Relaxed structures from a DFT study of interstitial Si in InP (F-43m)

They can include metastable forms and reference structures, such as a clean host or a free molecule. Learned potentials proposed many of the starting structures, and made any amorphous part.

A periodic cell (In27P27Si, charge -1, net moment 1 μB), relaxed in DD-RSH-CAM:
55
Lattice="-8.8286 0 8.8286 0 8.8286 8.8286 -8.8286 8.8286 0" pbc="T T T"
In -5.858 5.862 0.011
In -8.82 8.833 0.036
In -8.787 5.862 2.965
In -8.82 11.558 3.195
P -4.259 4.341 4.3
P -7.279 7.33 4.393
P -10.335 10.107 4.572
In -5.703 5.84 5.697
In -11.704 5.804 5.949
In -8.761 8.711 5.928
In -14.677 8.793 5.928
In -11.75 11.728 5.91
In -5.847 11.724 5.88
In -8.79 14.697 5.922
In -8.795 2.957 6.003
P -7.118 4.457 7.184
P -4.371 7.296 7.315
P -10.264 7.313 7.406
P -7.321 10.247 7.367
P -13.225 10.296 7.377
P -10.271 13.208 7.365
In -8.455 6.087 8.654
In -5.882 2.976 8.842
In -5.858 8.738 8.797
In -11.73 8.847 8.822
In -3.08 11.556 8.833
In -8.788 11.747 8.832
In -11.741 14.694 8.835
P -9.173 3.83 9.222
P -13.21 7.369 10.269
P -10.261 10.292 10.323
Si -16.228 10.374 10.281
P -13.188 13.229 10.315
P -7.314 13.202 10.318
P -10.277 16.128 10.312
P -7.258 7.38 10.402
P -4.474 10.117 10.351
P -10.704 3.943 10.737
In -11.713 5.987 11.729
In -14.741 8.873 11.687
In -8.77 8.874 11.812
In -5.851 11.716 11.783
In -11.748 11.757 11.809
In -14.679 14.625 11.809
In -11.758 17.548 11.814
P -10.22 7.343 13.239
P -13.218 10.245 13.234
P -7.316 10.305 13.321
P -16.187 13.208 13.29
P -10.241 13.199 13.275
P -13.219 16.084 13.32
In -11.741 8.786 14.686
P -10.326 10.222 16.169
P -13.224 13.176 16.225
P -16.173 16.163 16.218
